Relaxed structures: IrNi3

In IrNi3, one Ir atom in 8 was replaced by In or Pt. All runs used one cell of 32 atoms, in which the atoms and the lattice relaxed.

IrNi3 (P4/mmm), spin-polarized, relaxed in PBEsol:
{"group": "P4/mmm", "cell": {"a": 2.591, "c": 6.798}, "sites": [["Ir", "1b", 0, 0, 0.5], ["Ni", "1a", 0, 0, 0], ["Ni", "2h", 0.5, 0.5, 0.2392]]}

IrNi3 (P4/mmm), spin-polarized, relaxed in r2SCAN+rVV10:
{"group": "P4/mmm", "cell": {"a": 2.582, "c": 6.929}, "sites": [["Ir", "1b", 0, 0, 0.5], ["Ni", "1a", 0, 0, 0], ["Ni", "2h", 0.5, 0.5, 0.2375]]}

In substituting for Ir in IrNi3 (P4/mmm), 1 in 8, spin-polarized, relaxed in r2SCAN:
{"group": "I4/mmm", "cell": {"a": 7.365, "c": 13.939}, "sites": [["In", "2a", 0, 0, 0], ["Ir", "2b", 0, 0, 0.5], ["Ir", "4c", 0, 0.5, 0], ["Ir", "8h", 0.2453, 0.2453, 0.5], ["Ni", "4d", 0, 0.5, 0.25], ["Ni", "4e", 0, 0, 0.2488], ["Ni", "8f", 0.25, 0.25, 0.25], ["Ni", "16n", 0, 0.2507, 0.3679], ["Ni", "16n", 0, 0.256, 0.1326]]}

In substituting for Ir in IrNi3 (P4/mmm), 1 in 8, spin-polarized, relaxed in PBEsol:
{"group": "I4/mmm", "cell": {"a": 7.378, "c": 13.563}, "sites": [["In", "2a", 0, 0, 0], ["Ir", "2b", 0, 0, 0.5], ["Ir", "4c", 0, 0.5, 0], ["Ir", "8h", 0.2445, 0.2445, 0.5], ["Ni", "4d", 0, 0.5, 0.25], ["Ni", "4e", 0, 0, 0.2478], ["Ni", "8f", 0.25, 0.25, 0.25], ["Ni", "16n", 0, 0.2501, 0.3679], ["Ni", "16n", 0, 0.2558, 0.1316]]}

In substituting for Ir in IrNi3 (P4/mmm), 1 in 8, spin-polarized, relaxed in r2SCAN+rVV10:
{"group": "I4/mmm", "cell": {"a": 7.343, "c": 13.869}, "sites": [["In", "2a", 0, 0, 0], ["Ir", "2b", 0, 0, 0.5], ["Ir", "4c", 0, 0.5, 0], ["Ir", "8h", 0.2454, 0.2454, 0.5], ["Ni", "4d", 0, 0.5, 0.25], ["Ni", "4e", 0, 0, 0.2488], ["Ni", "8f", 0.25, 0.25, 0.25], ["Ni", "16n", 0, 0.2506, 0.3677], ["Ni", "16n", 0, 0.2559, 0.1327]]}

Pt substituting for Ir in IrNi3 (P4/mmm), 1 in 8, spin-polarized, relaxed in r2SCAN:
{"group": "I4/mmm", "cell": {"a": 7.338, "c": 13.914}, "sites": [["Ir", "2b", 0, 0, 0.5], ["Ir", "4c", 0, 0.5, 0], ["Ir", "8h", 0.2479, 0.2479, 0.5], ["Ni", "4d", 0, 0.5, 0.25], ["Ni", "4e", 0, 0, 0.2495], ["Ni", "8f", 0.25, 0.25, 0.25], ["Ni", "16n", 0, 0.2502, 0.3685], ["Ni", "16n", 0, 0.252, 0.1314], ["Pt", "2a", 0, 0, 0]]}

Pt substituting for Ir in IrNi3 (P4/mmm), 1 in 8, spin-polarized, relaxed in PBEsol:
{"group": "I4/mmm", "cell": {"a": 7.338, "c": 13.598}, "sites": [["Ir", "2b", 0, 0, 0.5], ["Ir", "4c", 0, 0.5, 0], ["Ir", "8h", 0.2477, 0.2477, 0.5], ["Ni", "4d", 0, 0.5, 0.25], ["Ni", "4e", 0, 0, 0.2493], ["Ni", "8f", 0.25, 0.25, 0.25], ["Ni", "16n", 0, 0.2502, 0.3691], ["Ni", "16n", 0, 0.252, 0.1308], ["Pt", "2a", 0, 0, 0]]}

Pt substituting for Ir in IrNi3 (P4/mmm), 1 in 8, spin-polarized, relaxed in r2SCAN+rVV10:
{"group": "I4/mmm", "cell": {"a": 7.317, "c": 13.84}, "sites": [["Ir", "2b", 0, 0, 0.5], ["Ir", "4c", 0, 0.5, 0], ["Ir", "8h", 0.2479, 0.2479, 0.5], ["Ni", "4d", 0, 0.5, 0.25], ["Ni", "4e", 0, 0, 0.2494], ["Ni", "8f", 0.25, 0.25, 0.25], ["Ni", "16n", 0, 0.2501, 0.3684], ["Ni", "16n", 0, 0.2519, 0.1315], ["Pt", "2a", 0, 0, 0]]}
